Relaxed structures: BaSrFeBiO6

Biaxial strain was applied to BaSrFeBiO6 in the (001) plane. Positive strain is tensile. The atoms and the rest of the lattice relaxed, so that the only stress is the imposed one.

BaSrFeBiO6 (F-43m), +1.2% biaxial strain in the (001) plane, spin-polarized, not the ground state, relaxed in PBEsol (VASP):
{"group": "I-4m2", "cell": {"a": 5.857, "c": 8.131}, "sites": [["Ba", "2c", 0, 0.5, 0.25], ["Bi", "2a", 0, 0, 0], ["Fe", "2b", 0, 0, 0.5], ["O", "4e", 0, 0, 0.2722], ["O", "8g", 0.229, 0.229, 0.5], ["Sr", "2d", 0, 0.5, 0.75]]}

BaSrFeBiO6 (F-43m), +2.4% biaxial strain in the (001) plane, spin-polarized, not the ground state, relaxed in PBEsol (VASP):
{"group": "I-4m2", "cell": {"a": 5.926, "c": 8.079}, "sites": [["Ba", "2c", 0, 0.5, 0.25], ["Bi", "2a", 0, 0, 0], ["Fe", "2b", 0, 0, 0.5], ["O", "4e", 0, 0, 0.2732], ["O", "8g", 0.2294, 0.2294, 0.5], ["Sr", "2d", 0, 0.5, 0.75]]}

BaSrFeBiO6 (F-43m), +3.6% biaxial strain in the (001) plane, spin-polarized, not the ground state, relaxed in PBEsol (VASP):
{"group": "I-4m2", "cell": {"a": 5.996, "c": 8.032}, "sites": [["Ba", "2d", 0, 0.5, 0.75], ["Bi", "2a", 0, 0, 0], ["Fe", "2b", 0, 0, 0.5], ["O", "4e", 0, 0, 0.274], ["O", "8g", 0.2299, 0.2299, 0.5], ["Sr", "2c", 0, 0.5, 0.25]]}

BaSrFeBiO6 (F-43m), +3.6% biaxial strain in the (001) plane, other dimensions held, spin-polarized, not the ground state, relaxed in PBEsol (VASP):
{"group": "I-4m2", "cell": {"a": 5.996, "c": 8.185}, "sites": [["Ba", "2d", 0, 0.5, 0.75], ["Bi", "2a", 0, 0, 0], ["Fe", "2b", 0, 0, 0.5], ["O", "4e", 0, 0, 0.2743], ["O", "8g", 0.2289, 0.2289, 0.5], ["Sr", "2c", 0, 0.5, 0.25]]}
